Relaxed structures: PbCdTe2

Hydrostatic pressure was applied to PbCdTe2. The atoms and the lattice relaxed at each pressure.

PbCdTe2 (I4/mcm), unstable to distortion according to a learned potential, relaxed in r2SCAN (VASP):
{"group": "I4/mcm", "cell": {"a": 8.093, "c": 7.463}, "sites": [["Cd", "4b", 0, 0.5, 0.25], ["Pb", "4a", 0, 0, 0.25], ["Te", "8h", 0.1916, 0.3084, 0.5]]}

PbCdTe2 (I4/mcm), unstable to distortion according to a learned potential, relaxed in PBE (GPAW):
{"group": "I4/mcm", "cell": {"a": 8.103, "c": 7.465}, "sites": [["Cd", "4b", 0, 0.5, 0.25], ["Pb", "4a", 0, 0, 0.25], ["Te", "8h", 0.1929, 0.3071, 0.5]]}

PbCdTe2 (I4/mcm), at 1.5 GPa, relaxed in r2SCAN (VASP):
{"group": "I4/mcm", "cell": {"a": 7.995, "c": 7.394}, "sites": [["Cd", "4b", 0, 0.5, 0.25], ["Pb", "4a", 0, 0, 0.25], ["Te", "8h", 0.1935, 0.3065, 0.5]]}

PbCdTe2 (I4/mcm), at 1.5 GPa, relaxed in PBE (GPAW):
{"group": "I4/mcm", "cell": {"a": 7.998, "c": 7.388}, "sites": [["Cd", "4b", 0, 0.5, 0.25], ["Pb", "4a", 0, 0, 0.25], ["Te", "8h", 0.195, 0.305, 0.5]]}

PbCdTe2 (I4/mcm), at 3 GPa, relaxed in r2SCAN (VASP):
{"group": "I4/mcm", "cell": {"a": 7.913, "c": 7.331}, "sites": [["Cd", "4b", 0, 0.5, 0.25], ["Pb", "4a", 0, 0, 0.25], ["Te", "8h", 0.1951, 0.3049, 0.5]]}

PbCdTe2 (I4/mcm), at 3 GPa, relaxed in PBE (GPAW):
{"group": "I4/mcm", "cell": {"a": 7.91, "c": 7.32}, "sites": [["Cd", "4b", 0, 0.5, 0.25], ["Pb", "4a", 0, 0, 0.25], ["Te", "8h", 0.1968, 0.3032, 0.5]]}

PbCdTe2 (I4/mcm), at 4.5 GPa, relaxed in r2SCAN (VASP):
{"group": "I4/mcm", "cell": {"a": 7.841, "c": 7.275}, "sites": [["Cd", "4b", 0, 0.5, 0.25], ["Pb", "4a", 0, 0, 0.25], ["Te", "8h", 0.1965, 0.3035, 0.5]]}

PbCdTe2 (I4/mcm), at 4.5 GPa, relaxed in PBE (GPAW):
{"group": "I4/mcm", "cell": {"a": 7.835, "c": 7.26}, "sites": [["Cd", "4b", 0, 0.5, 0.25], ["Pb", "4a", 0, 0, 0.25], ["Te", "8h", 0.1983, 0.3017, 0.5]]}
